Relaxed structures: LaZnPS

In LaZnPS, every Zn atom was replaced by Mg, Ca or Cd. Each began in the structure of LaZnPS, and the atoms and the lattice relaxed within its symmetry.

LaZnPS (R-3m), relaxed in PBEsol (VASP):
{"group": "R-3m", "cell": {"a": 4.316, "c": 33.151}, "sites": [["La", "6c", 0, 0, 0.1048], ["P", "6c", 0, 0, 0.3794], ["S", "6c", 0, 0, 0.1968], ["Zn", "6c", 0, 0, 0.3057]]}

LaZnPS (R-3m), relaxed in BEEF-vdW (VASP):
{"group": "R-3m", "cell": {"a": 4.379, "c": 34.357}, "sites": [["La", "6c", 0, 0, 0.1041], ["P", "6c", 0, 0, 0.3789], ["S", "6c", 0, 0, 0.1985], ["Zn", "6c", 0, 0, 0.3067]]}

LaMgPS (R-3m), relaxed in r2SCAN (VASP):
{"group": "R-3m", "cell": {"a": 4.498, "c": 33.681}, "sites": [["La", "6c", 0, 0, 0.108], ["Mg", "6c", 0, 0, 0.3051], ["P", "6c", 0, 0, 0.3822], ["S", "6c", 0, 0, 0.1982]]}

LaCaPS (R-3m), relaxed in r2SCAN (VASP):
{"group": "R-3m", "cell": {"a": 4.782, "c": 33.142}, "sites": [["Ca", "6c", 0, 0, 0.2988], ["La", "6c", 0, 0, 0.1129], ["P", "6c", 0, 0, 0.3886], ["S", "6c", 0, 0, 0.2007]]}

LaCdPS (R-3m), relaxed in BEEF-vdW (VASP):
{"group": "R-3m", "cell": {"a": 4.547, "c": 34.263}, "sites": [["Cd", "6c", 0, 0, 0.3044], ["La", "6c", 0, 0, 0.1091], ["P", "6c", 0, 0, 0.3858], ["S", "6c", 0, 0, 0.1974]]}

LaCdPS (R-3m), held on the lattice of LaZnPS, relaxed in PBEsol (VASP):
{"group": "R-3m", "cell": {"a": 4.316, "c": 33.153}, "sites": [["Cd", "6c", 0, 0, 0.3043], ["La", "6c", 0, 0, 0.1075], ["P", "6c", 0, 0, 0.3859], ["S", "6c", 0, 0, 0.1955]]}

LaCdPS (R-3m), held on the lattice of LaZnPS, relaxed in r2SCAN (VASP):
{"group": "R-3m", "cell": {"a": 4.345, "c": 34.187}, "sites": [["Cd", "6c", 0, 0, 0.3047], ["La", "6c", 0, 0, 0.1074], ["P", "6c", 0, 0, 0.3848], ["S", "6c", 0, 0, 0.1961]]}
